Relaxed structures: PdBr2

In PdBr2, every Pd atom was replaced by Ni, Cu or Pt. Each began in the structure of PdBr2, and the atoms and the lattice relaxed within its symmetry.

PdBr2 (Pa-3), relaxed in BEEF-vdW (VASP):
{"group": "Pa-3", "cell": {"a": 6.604}, "sites": [["Br", "8c", 0.1556, 0.6556, 0.8444], ["Pd", "4a", 0, 0, 0]]}

PdBr2 (Pa-3), relaxed in r2SCAN (our DFT code):
{"group": "Pa-3", "cell": {"a": 6.483}, "sites": [["Br", "8c", 0.156, 0.656, 0.844], ["Pd", "4a", 0, 0, 0]]}

PdBr2 (Pa-3), relaxed in LDA (SIESTA):
{"group": "Pa-3", "cell": {"a": 6.325}, "sites": [["Br", "8c", 0.1543, 0.6543, 0.8457], ["Pd", "4a", 0, 0, 0]]}

NiBr2 (Pa-3), not the ground state, relaxed in PBEsol (our DFT code) (doubtful):
{"group": "Pa-3", "cell": {"a": 6.122}, "sites": [["Br", "8c", 0.1553, 0.6553, 0.8447], ["Ni", "4a", 0, 0, 0]]}

NiBr2 (Pa-3), not the ground state, relaxed in r2SCAN (our DFT code) (doubtful):
{"group": "Pa-3", "cell": {"a": 6.235}, "sites": [["Br", "8c", 0.1555, 0.6555, 0.8445], ["Ni", "4a", 0, 0, 0]]}

NiBr2 (Pa-3), not the ground state, relaxed in HSE06 (our DFT code) (doubtful):
{"group": "Pa-3", "cell": {"a": 6.218}, "sites": [["Br", "8c", 0.1561, 0.6561, 0.8439], ["Ni", "4a", 0, 0, 0]]}

NiBr2 (Pa-3), not the ground state, relaxed in LDA (SIESTA) (doubtful):
{"group": "Pa-3", "cell": {"a": 6.014}, "sites": [["Br", "8c", 0.1544, 0.6544, 0.8456], ["Ni", "4a", 0, 0, 0]]}

CuBr2 (Pa-3), spin-polarized, unstable to distortion according to a learned potential, relaxed in PBEsol (our DFT code):
{"group": "Pa-3", "cell": {"a": 6.291}, "sites": [["Br", "8c", 0.1544, 0.6544, 0.8456], ["Cu", "4a", 0, 0, 0]]}

CuBr2 (Pa-3), spin-polarized, unstable to distortion according to a learned potential, relaxed in r2SCAN (our DFT code) (doubtful):
{"group": "Pa-3", "cell": {"a": 6.401}, "sites": [["Br", "8c", 0.1543, 0.6543, 0.8457], ["Cu", "4a", 0, 0, 0]]}

CuBr2 (Pa-3), spin-polarized, unstable to distortion according to a learned potential, relaxed in HSE06 (our DFT code) (doubtful):
{"group": "Pa-3", "cell": {"a": 6.414}, "sites": [["Br", "8c", 0.1554, 0.6554, 0.8446], ["Cu", "4a", 0, 0, 0]]}

CuBr2 (Pa-3), spin-polarized, unstable to distortion according to a learned potential, relaxed in LDA (SIESTA) (doubtful):
{"group": "Pa-3", "cell": {"a": 6.218}, "sites": [["Br", "8c", 0.1521, 0.6521, 0.8479], ["Cu", "4a", 0, 0, 0]]}

PtBr2 (Pa-3), unstable to distortion according to a learned potential, relaxed in PBEsol (our DFT code):
{"group": "Pa-3", "cell": {"a": 6.398}, "sites": [["Br", "8c", 0.1561, 0.6561, 0.8439], ["Pt", "4a", 0, 0, 0]]}

PtBr2 (Pa-3), unstable to distortion according to a learned potential, relaxed in BEEF-vdW (VASP):
{"group": "Pa-3", "cell": {"a": 6.59}, "sites": [["Br", "8c", 0.1556, 0.6556, 0.8444], ["Pt", "4a", 0, 0, 0]]}

PtBr2 (Pa-3), unstable to distortion according to a learned potential, relaxed in r2SCAN (our DFT code):
{"group": "Pa-3", "cell": {"a": 6.477}, "sites": [["Br", "8c", 0.1561, 0.6561, 0.8439], ["Pt", "4a", 0, 0, 0]]}

PtBr2 (Pa-3), unstable to distortion according to a learned potential, relaxed in HSE06 (our DFT code):
{"group": "Pa-3", "cell": {"a": 6.449}, "sites": [["Br", "8c", 0.1565, 0.6565, 0.8435], ["Pt", "4a", 0, 0, 0]]}

PtBr2 (Pa-3), unstable to distortion according to a learned potential, relaxed in LDA (SIESTA):
{"group": "Pa-3", "cell": {"a": 6.346}, "sites": [["Br", "8c", 0.1544, 0.6544, 0.8456], ["Pt", "4a", 0, 0, 0]]}

PtBr2 (Pa-3), held on the lattice of PdBr2, relaxed in PBEsol (our DFT code):
{"group": "Pa-3", "cell": {"a": 6.385}, "sites": [["Br", "8c", 0.1559, 0.6559, 0.8441], ["Pt", "4a", 0, 0, 0]]}

PtBr2 (Pa-3), held on the lattice of PdBr2, relaxed in r2SCAN (our DFT code):
{"group": "Pa-3", "cell": {"a": 6.483}, "sites": [["Br", "8c", 0.1562, 0.6562, 0.8438], ["Pt", "4a", 0, 0, 0]]}

PtBr2 (Pa-3), held on the lattice of PdBr2, relaxed in HSE06 (our DFT code):
{"group": "Pa-3", "cell": {"a": 6.456}, "sites": [["Br", "8c", 0.1566, 0.6566, 0.8434], ["Pt", "4a", 0, 0, 0]]}

PtBr2 (Pa-3), held on the lattice of PdBr2, relaxed in LDA (SIESTA):
{"group": "Pa-3", "cell": {"a": 6.326}, "sites": [["Br", "8c", 0.1542, 0.6542, 0.8458], ["Pt", "4a", 0, 0, 0]]}
